Relaxed structures: Cu2HfAs2

In Cu2HfAs2, a fraction x of the Hf atoms was replaced by Zr. Every composition used one cell of 15 atoms with 3 of these sites, and the atoms and the lattice relaxed.

Cu2HfAs2 (P-3m1), relaxed in PBEsol (GPAW):
{"group": "P-3m1", "cell": {"a": 3.916, "c": 6.274}, "sites": [["As", "2d", "1/3", "2/3", 0.7557], ["Cu", "2d", "1/3", "2/3", 0.3626], ["Hf", "1a", 0, 0, 0]]}

Cu6Hf2ZrAs6 (P-31m), relaxed in PBEsol (GPAW):
{"group": "P-31m", "cell": {"a": 6.792, "c": 6.269}, "sites": [["As", "6k", 0, 0.335, 0.2458], ["Cu", "6k", 0, 0.332, 0.6396], ["Hf", "2c", "1/3", "2/3", 0], ["Zr", "1a", 0, 0, 0]]}

Cu6HfZr2As6 (P-31m), relaxed in PBEsol (GPAW):
{"group": "P-31m", "cell": {"a": 6.802, "c": 6.265}, "sites": [["As", "6k", 0, 0.3317, 0.2473], ["Cu", "6k", 0, 0.3346, 0.6417], ["Hf", "1a", 0, 0, 0], ["Zr", "2c", "1/3", "2/3", 0]]}

Cu2ZrAs2 (P-3m1), relaxed in PBEsol (GPAW):
{"group": "P-3m1", "cell": {"a": 3.932, "c": 6.262}, "sites": [["As", "2d", "1/3", "2/3", 0.2488], ["Cu", "2d", "1/3", "2/3", 0.6438], ["Zr", "1a", 0, 0, 0]]}
